Crystal record: TiNbO4 (Pca21)

The starting structure is that of TiO2 (Pbca), with half of the Ti replaced by Nb in one ordered arrangement.

Structure relaxed by PBE in the program VASP. Relaxed separately: the machine-learned potential MACE-MPA-0 and r2SCAN (VASP).

Computing times, on virtual CPUs of a shared server
Method | k-points | One run
PBE (VASP) | 3×6×6 | 3.9 min on 16 CPUs
r2SCAN (VASP) | 3×6×6 | 15 min on 16 CPUs
MACE-MPA-0 | n/a | under 1 s on 1 CPU
One run is the wall time to compute the 24-atom cell from scratch, at fixed geometry with those k-points, plus any analysis of its bands, orbitals and charges, which differs between methods.

The density of states is a broadened average over interpolated bands, and can be 20% or more from the value at the Fermi level itself. The orbitals' densities at the program's own Fermi level add up to more than the PBE density of states. Two such values in three are over 10% too low, and some by half. PBE often misses the gap of magnetic compounds like this one. Bulk TiNbO4 was computed with parallel spins. At its relaxed geometry under PBE, one antiparallel start ends about 20 meV per magnetic atom higher, and no other order was tried.

The crystal is orthorhombic, Pca21 (No. 29), with a = 9.427 Å, b = 5.328 Å, c = 5.625 Å. Its sites are O 4a (0.270, 0.708, 0.106), 4a (0.265, 0.206, 0.398), 4a (0.492, 0.060, 0.147), 4a (0.488, 0.559, 0.354); Ti 4a (0.376, 0.391, 0.106); Nb 4a (0.869, 0.107, 0.390).

Property | PBE | MACE-MPA-0 | r2SCAN
Formation energy (eV/atom) | −2.796 | −2.898 | n/a
Spin moment per atom (μB) | 0.12 | n/a | 0.16
Volume per atom (Å³) | 11.77 | 11.93 | n/a
Bulk modulus (GPa) | n/a | 165 | n/a
Density of states within 0.4 eV of E_F (states/eV per atom) | 0.52 | n/a | 0.39

It has no band gap in PBE, and the states at the Fermi level are mainly Ti d and Nb d.

A sample of this composition has been made, with a cell that fits P42/mnm (quoted by Hiroi, 2015).

At 0 K, MACE-MPA-0 finds no imaginary vibration in a supercell of 48 atoms.